Hexagonal MgIn2GeO6 from first principles

The starting structure is that of InGaO3 (P6_3/mmc), with Ga replaced by equal parts of Mg and Ge in one ordered arrangement.

Method
Structure relaxed by PBE in the program VASP. Relaxed separately: the machine-learned potential MACE-MPA-0.

Computing times, on virtual CPUs of a shared server
Method | k-points | One run
PBE (VASP) | 8×8×2 | 2.6 min on 1 CPU
r2SCAN+rVV10 (VASP) | 8×8×2 | 6.5 min on 2 CPUs
MACE-MPA-0 | n/a | under 1 s on 1 CPU
One run is the wall time to compute the 10-atom cell from scratch, at fixed geometry with those k-points, plus any analysis of its bands, orbitals and charges, which differs between methods.

A machine-learned potential finds that this structure, once disturbed, distorts and gains at least 25 meV per atom.

Properties
Property | PBE | MACE-MPA-0
Formation energy (eV/atom) | −1.684 | −1.835
Volume per atom (Å³) | 12.29 | 12.32
Bulk modulus (GPa) | n/a | 139

It has no band gap in PBE.

Stability
At 0 K, MACE-MPA-0 finds it unstable, with imaginary vibration in a supercell of 40 atoms (down to 98i cm⁻¹).

Structure
data_MgIn2GeO6
_symmetry_space_group_name_H-M 'P-6m2'
_symmetry_Int_Tables_number 187
_cell_length_a 3.467
_cell_length_b 3.467
_cell_length_c 11.807
_cell_angle_alpha 90
_cell_angle_beta 90
_cell_angle_gamma 120
loop_
_atom_site_label
_atom_site_fract_x
_atom_site_fract_y
_atom_site_fract_z
O1 0.3333 0.6667 0.1521
O2 0.6667 0.3333 0.3215
O3 0 0 0
O4 0 0 0.5
Mg1 0.6667 0.3333 0.5
Ge1 0.3333 0.6667 0
In1 0 0 0.2642

Mg has 5 O at 2.00 to 2.11 Å; In has 6 O at 2.11 to 2.40 Å; Ge has 5 O at 1.80 to 2.00 Å.